Relaxed structures: Mo2S3Te

In Mo2S3Te, every Mo atom was replaced by Ti, V, W or Re. Each began in the structure of Mo2S3Te, and the atoms and the lattice relaxed within its symmetry.

Ti2S3Te (P3m1), relaxed in PBE+D3(BJ) (VASP):
{"group": "P3m1", "cell": {"a": 3.365, "c": 12.247}, "sites": [["S", "1b", "1/3", "2/3", 0.3888], ["S", "1c", "2/3", "1/3", 0.6194], ["S", "1c", "2/3", "1/3", 0.8623], ["Te", "1b", "1/3", "2/3", 0.1115], ["Ti", "1b", "1/3", "2/3", 0.7399], ["Ti", "1c", "2/3", "1/3", 0.278]]}

Ti2S3Te (P3m1), held on the lattice of Mo2S3Te, spin-polarized, relaxed in PBE+D3(BJ) (VASP):
{"group": "P3m1", "cell": {"a": 3.231, "c": 12.466}, "sites": [["S", "1b", "1/3", "2/3", 0.3933], ["S", "1c", "2/3", "1/3", 0.6193], ["S", "1c", "2/3", "1/3", 0.8632], ["Te", "1b", "1/3", "2/3", 0.1048], ["Ti", "1b", "1/3", "2/3", 0.7401], ["Ti", "1c", "2/3", "1/3", 0.2794]]}
